Crystal record: CeYAg4In2 (P4/mmm)

CeYAg4In2 was built from CeAg2In (Fm-3m) by replacing 50% of the Ce by Y in an ordered pattern.

We optimised the atoms and lattice with plane-wave PBEsol in VASP, keeping the symmetry. We then ran r2SCAN (VASP) on the result. For comparison we relaxed it with the machine-learned potential MACE-MPA-0.

Computing times, on virtual CPUs of a shared Intel Xeon server
Method | k-points | One run
PBEsol (VASP) | 8×8×6 | 21 min on 16 CPUs
r2SCAN (VASP) | 8×8×6 | 18 min on 6 CPUs
MACE-MPA-0 | n/a | under 1 s on 1 CPU
One run is the wall time to compute the 8-atom cell from scratch, at fixed geometry with those k-points, plus any analysis of its bands, orbitals and charges, which differs between methods.

The density of states is a broadened average over interpolated bands, and can be 20% or more from the value at the Fermi level itself. The spins were started parallel, and another order may lie lower.

Formation energy (eV/atom): PBEsol gives −0.328, MACE-MPA-0 gives −0.326
Spin moment per atom (μB): PBEsol gives 0.09, r2SCAN gives 0.12
Volume per atom (Å³): PBEsol gives 20.90, MACE-MPA-0 gives 22.37
Bulk modulus (GPa): MACE-MPA-0 gives 67
Density of states at E_F (states/eV per atom): PBEsol gives 1.15, r2SCAN gives 0.82

It has no band gap in PBEsol, and the states at the Fermi level are mainly Ce f. In GPAW, PBEsol gives a density of states at E_F of 1.46 states/eV per atom. With 11×11×8 k-points in place of 8×8×6, PBEsol converged to another spin state.

At 0 K, MACE-MPA-0 finds a vibration that is very soft or unstable.

The crystal is tetragonal (P4/mmm). Its primitive cell in POSCAR format:
CeYAg4In2
1.0
0 3.4659 3.4659
0 -3.4659 3.4659
6.9594 0 0
Ag In Ce Y
4 2 1 1
Direct
0.5 0 0.2568
0 0.5 0.7432
0.5 0 0.7432
0 0.5 0.2568
0 0 0.5
0.5 0.5 0
0 0 0
0.5 0.5 0.5